Relaxed structures: Ca20PbSb11

A second Pb atom was put on Sb sites at different distances from the first, in Pb-doped Ca5Sb3. All runs used one cell of 32 atoms, in which the atoms and the lattice relaxed.

Ca20PbSb11 (Amm2), relaxed in r2SCAN:
{"group": "Amm2", "cell": {"a": 13.965, "b": 15.764, "c": 9.079}, "sites": [["Ca", "2a", 0, 0, 0.2507], ["Ca", "2b", 0.5, 0, 0.2723], ["Ca", "4c", 0.2498, 0, 0.7433], ["Ca", "4d", 0, 0.1257, 0.8738], ["Ca", "4e", 0.5, 0.1356, 0.8631], ["Ca", "8f", 0.1245, 0.166, 0.5002], ["Ca", "8f", 0.2431, 0.1289, 0.1286], ["Ca", "8f", 0.3745, 0.1667, 0.5005], ["Pb", "2b", 0.5, 0, 0.6243], ["Sb", "2a", 0, 0, 0.61], ["Sb", "4c", 0.2511, 0, 0.3857], ["Sb", "4d", 0, 0.1947, 0.1945], ["Sb", "4e", 0.5, 0.188, 0.1877], ["Sb", "8f", 0.25, 0.194, 0.8073]]}

Ca20PbSb11 (Amm2), relaxed in PBEsol:
{"group": "Amm2", "cell": {"a": 13.654, "b": 15.631, "c": 8.999}, "sites": [["Ca", "2a", 0, 0, 0.2528], ["Ca", "2b", 0.5, 0, 0.264], ["Ca", "4c", 0.2507, 0, 0.7443], ["Ca", "4d", 0, 0.1271, 0.8729], ["Ca", "4e", 0.5, 0.1323, 0.8668], ["Ca", "8f", 0.1248, 0.1662, 0.5001], ["Ca", "8f", 0.2468, 0.1285, 0.1284], ["Ca", "8f", 0.375, 0.167, 0.5004], ["Pb", "2b", 0.5, 0, 0.6182], ["Sb", "2a", 0, 0, 0.6111], ["Sb", "4c", 0.2506, 0, 0.387], ["Sb", "4d", 0, 0.1944, 0.1943], ["Sb", "4e", 0.5, 0.1905, 0.1903], ["Sb", "8f", 0.2494, 0.1943, 0.8068]]}

Ca20PbSb11 (Amm2), relaxed in r2SCAN+rVV10:
{"group": "Amm2", "cell": {"a": 13.834, "b": 15.719, "c": 9.052}, "sites": [["Ca", "2a", 0, 0, 0.2514], ["Ca", "2b", 0.5, 0, 0.2699], ["Ca", "4c", 0.25, 0, 0.7435], ["Ca", "4d", 0, 0.1262, 0.8735], ["Ca", "4e", 0.5, 0.1345, 0.8642], ["Ca", "8f", 0.1246, 0.1661, 0.5001], ["Ca", "8f", 0.2445, 0.1288, 0.1286], ["Ca", "8f", 0.3747, 0.1667, 0.5005], ["Pb", "2b", 0.5, 0, 0.6228], ["Sb", "2a", 0, 0, 0.6107], ["Sb", "4c", 0.2509, 0, 0.3857], ["Sb", "4d", 0, 0.1945, 0.1943], ["Sb", "4e", 0.5, 0.1886, 0.1884], ["Sb", "8f", 0.2498, 0.194, 0.8073]]}

Ca10PbSb5 (C2/m), close pair, relaxed in r2SCAN:
{"group": "C2/m", "cell": {"a": 9.093, "b": 15.845, "c": 13.985, "beta": 90.1}, "sites": [["Ca", "4g", 0, 0.3334, 0], ["Ca", "4h", 0, 0.3347, 0.5], ["Ca", "4i", 0.227, 0.5, 0.8789], ["Ca", "4i", 0.2447, 0.5, 0.3763], ["Ca", "8j", 0.0003, 0.334, 0.7487], ["Ca", "8j", 0.1282, 0.1282, 0.3842], ["Ca", "8j", 0.1385, 0.1372, 0.8728], ["Pb", "4i", 0.126, 0.5, 0.1246], ["Sb", "4i", 0.1137, 0.5, 0.625], ["Sb", "8j", 0.1866, 0.1883, 0.1253], ["Sb", "8j", 0.193, 0.1944, 0.6244]]}

Ca10PbSb5 (C2/m), close pair, relaxed in PBEsol:
{"group": "C2/m", "cell": {"a": 9.008, "b": 15.726, "c": 13.655, "beta": 90.05}, "sites": [["Ca", "4g", 0, 0.3319, 0], ["Ca", "4h", 0, 0.3342, 0.5], ["Ca", "4i", 0.2368, 0.5, 0.8752], ["Ca", "4i", 0.2451, 0.5, 0.375], ["Ca", "8j", 0.0002, 0.3335, 0.7496], ["Ca", "8j", 0.1286, 0.1289, 0.3776], ["Ca", "8j", 0.1348, 0.1337, 0.8726], ["Pb", "4i", 0.1183, 0.5, 0.1223], ["Sb", "4i", 0.1134, 0.5, 0.6254], ["Sb", "8j", 0.1892, 0.1908, 0.1263], ["Sb", "8j", 0.1933, 0.1941, 0.6241]]}

Ca10PbSb5 (Amm2), middle pair, relaxed in r2SCAN:
{"group": "Amm2", "cell": {"a": 13.951, "b": 15.783, "c": 9.136}, "sites": [["Ca", "2a", 0, 0, 0.7451], ["Ca", "2b", 0.5, 0, 0.7248], ["Ca", "4c", 0.2433, 0, 0.266], ["Ca", "4d", 0, 0.1271, 0.1267], ["Ca", "4e", 0.5, 0.1384, 0.137], ["Ca", "8f", 0.124, 0.1674, 0.5004], ["Ca", "8f", 0.2508, 0.1322, 0.8674], ["Ca", "8f", 0.3758, 0.1667, 0.5002], ["Pb", "4e", 0.5, 0.1866, 0.8131], ["Sb", "2a", 0, 0, 0.3878], ["Sb", "2b", 0.5, 0, 0.3733], ["Sb", "4c", 0.2479, 0, 0.6167], ["Sb", "4d", 0, 0.1941, 0.8057], ["Sb", "8f", 0.2487, 0.1903, 0.1917]]}

Ca10PbSb5 (Amm2), middle pair, relaxed in PBEsol:
{"group": "Amm2", "cell": {"a": 13.655, "b": 15.639, "c": 9.06}, "sites": [["Ca", "2a", 0, 0, 0.7289], ["Ca", "2b", 0.5, 0, 0.7433], ["Ca", "4c", 0.2541, 0, 0.2624], ["Ca", "4d", 0, 0.1355, 0.1346], ["Ca", "4e", 0.5, 0.1276, 0.1275], ["Ca", "8f", 0.1245, 0.1663, 0.5001], ["Ca", "8f", 0.2499, 0.1303, 0.8695], ["Ca", "8f", 0.3755, 0.1672, 0.5001], ["Pb", "4d", 0, 0.1887, 0.8111], ["Sb", "2a", 0, 0, 0.377], ["Sb", "2b", 0.5, 0, 0.3875], ["Sb", "4c", 0.2523, 0, 0.6141], ["Sb", "4e", 0.5, 0.1938, 0.8061], ["Sb", "8f", 0.251, 0.192, 0.1932]]}

Ca10PbSb5 (Amm2), far pair, relaxed in r2SCAN:
{"group": "Amm2", "cell": {"a": 13.922, "b": 15.85, "c": 9.106}, "sites": [["Ca", "2a", 0, 0, 0.2649], ["Ca", "2b", 0.5, 0, 0.265], ["Ca", "4c", 0.25, 0, 0.7391], ["Ca", "4d", 0, 0.1329, 0.8654], ["Ca", "4e", 0.5, 0.1329, 0.8653], ["Ca", "8f", 0.1244, 0.1658, 0.5007], ["Ca", "8f", 0.25, 0.1322, 0.1318], ["Ca", "8f", 0.3756, 0.1658, 0.5007], ["Pb", "2a", 0, 0, 0.6194], ["Pb", "2b", 0.5, 0, 0.6195], ["Sb", "4c", 0.25, 0, 0.3812], ["Sb", "4d", 0, 0.19, 0.1893], ["Sb", "4e", 0.5, 0.19, 0.1893], ["Sb", "8f", 0.25, 0.1928, 0.8099]]}

Ca10PbSb5 (Amm2), far pair, relaxed in PBEsol:
{"group": "Amm2", "cell": {"a": 13.647, "b": 15.718, "c": 9.019}, "sites": [["Ca", "2a", 0, 0, 0.2616], ["Ca", "2b", 0.5, 0, 0.2618], ["Ca", "4c", 0.25, 0, 0.7414], ["Ca", "4d", 0, 0.132, 0.8669], ["Ca", "4e", 0.5, 0.1321, 0.8669], ["Ca", "8f", 0.1246, 0.1664, 0.5004], ["Ca", "8f", 0.2498, 0.1311, 0.131], ["Ca", "8f", 0.3754, 0.1664, 0.5004], ["Pb", "2a", 0, 0, 0.6169], ["Pb", "2b", 0.5, 0, 0.617], ["Sb", "4c", 0.25, 0, 0.3839], ["Sb", "4d", 0, 0.191, 0.1906], ["Sb", "4e", 0.5, 0.191, 0.1906], ["Sb", "8f", 0.25, 0.1935, 0.8088]]}

Ca10PbSb5 (Amm2), far pair, relaxed in r2SCAN+rVV10:
{"group": "Amm2", "cell": {"a": 13.808, "b": 15.801, "c": 9.075}, "sites": [["Ca", "2a", 0, 0, 0.2641], ["Ca", "2b", 0.5, 0, 0.264], ["Ca", "4c", 0.25, 0, 0.7398], ["Ca", "4d", 0, 0.1325, 0.8657], ["Ca", "4e", 0.5, 0.1325, 0.8658], ["Ca", "8f", 0.1245, 0.1659, 0.5006], ["Ca", "8f", 0.25, 0.1319, 0.1316], ["Ca", "8f", 0.3755, 0.1659, 0.5006], ["Pb", "2a", 0, 0, 0.6189], ["Pb", "2b", 0.5, 0, 0.6189], ["Sb", "4c", 0.25, 0, 0.3816], ["Sb", "4d", 0, 0.1902, 0.1895], ["Sb", "4e", 0.5, 0.1902, 0.1895], ["Sb", "8f", 0.25, 0.1929, 0.8097]]}
